Crystal record: Cs2Rb2Co2O5 (C2/c)

The starting structure is that of Cs4Fe2O5 (C2/c), with Fe replaced by Co, and the Cs on one of its sites replaced by Rb.

VASP relaxed the atoms and the lattice in PBE+U, with PBE PAW potentials (O, Co, Rb_sv, Cs_sv), a 520 eV cutoff, Gaussian smearing of 0.05 eV, U = 3.32 eV on Co d and 4×4×3 k-points along the computed cell's own vectors. r2SCAN was run once at that geometry, with no U, from the same starting spins. The spins are collinear and spin–orbit coupling is left out, so no moment has an orbital part. An atom's moment is the part within a sphere round it, so the atoms' moments needn't add up to the cell's. In a test, such moments on V to Ni lay typically 0.2 to 0.4 μB from measured ordered moments. In a test, a search of spin orders like the one below ended with antiparallel spins for three in four known antiferromagnets, and with parallel ones for seven in eight ferromagnets.

Computing times, on virtual CPUs of a shared server
Method | k-points | Work | Runs | Total CPU time
PBE+U (VASP) | 4×4×3 | 1 cell of 22 atoms, relaxed | 14 | 15 h
r2SCAN (VASP) | 4×4×3 | 1 cell of 22 atoms, fixed geometry | 1 | 94 min
A total includes any relaxation, mostly from another method's geometry, and further runs for band edges, spin states, other properties or references, whose cells and meshes can differ.

The PBE+U formation energy is against the pure elements, each relaxed by the same method but with no U on Co. It includes the fitted corrections of Wang et al. (2021) that the Materials Project uses: −0.687 eV for each O and −1.638 eV for each Co. In a test on known compounds, such values lay typically 0.05 eV per atom from measured enthalpies, and over 0.18 in one case of ten. It doesn't show whether the crystal is stable against other compounds.

Property | Method and value
Net spin moment of the 22-atom cell | PBE+U gives 0.00 μB, r2SCAN gives 0.00 μB
Formation energy | PBE+U gives −1.512 eV/atom
Volume | PBE+U gives 21.66 Å³ per atom

In PBE+U the state given has antiparallel spins that cancel, and a gap at the computed k-points. Its spins started with sizes of 4 μB on Co. The crystal was first relaxed from a start with parallel spins, and two other patterns of signs were then tried at that geometry. The lower lay 97 meV per atom of Co below the first state, so it was relaxed in its turn and is the one given. The first had parallel spins, with a net moment of 16.00 μB for this cell. An order that wasn't tried may lie lower. The relaxation kept the symmetry of the atoms and their starting spins. Any distortions of under 0.02 Å were then averaged out.

The crystal is monoclinic (C2/c). Its 22-atom cell in POSCAR format:
Cs2Rb2Co2O5
1.0
3.6344 -9.0726 0.0451
3.6344 9.0726 0.0451
-2.0782 0 7.2012
O Co Rb Cs
10 4 4 4
Direct
0.2762 0.9694 0.6418
0.0306 0.7238 0.8582
0.7238 0.0306 0.3582
0.9694 0.2762 0.1418
0.5 0 0
0 0.5 0.5
0.64 0.8046 0.9627
0.1954 0.36 0.5373
0.36 0.1954 0.0373
0.8046 0.64 0.4627
0.3148 0.9979 0.9099
0.0021 0.6852 0.5901
0.6852 0.0021 0.0901
0.9979 0.3148 0.4099
0.4677 0.8389 0.6184
0.1611 0.5323 0.8816
0.5323 0.1611 0.3816
0.8389 0.4677 0.1184
0.5419 0.4581 0.75
0.4581 0.5419 0.25
0.9793 0.0207 0.75
0.0207 0.9793 0.25

Spin moments in μB, in the same order of atoms:
PBE+U: 0.30 0.30 −0.30 −0.30 0.00 0.00 −0.32 −0.32 0.32 0.32 2.88 2.88 −2.88 −2.88 0.00 0.00 0.00 0.00 0.00 0.00 0.00 0.00
r2SCAN: 0.34 0.34 −0.34 −0.34 0.00 0.00 −0.35 −0.35 0.35 0.35 2.81 2.81 −2.81 −2.81 0.00 0.00 0.00 0.00 −0.01 0.01 0.00 0.00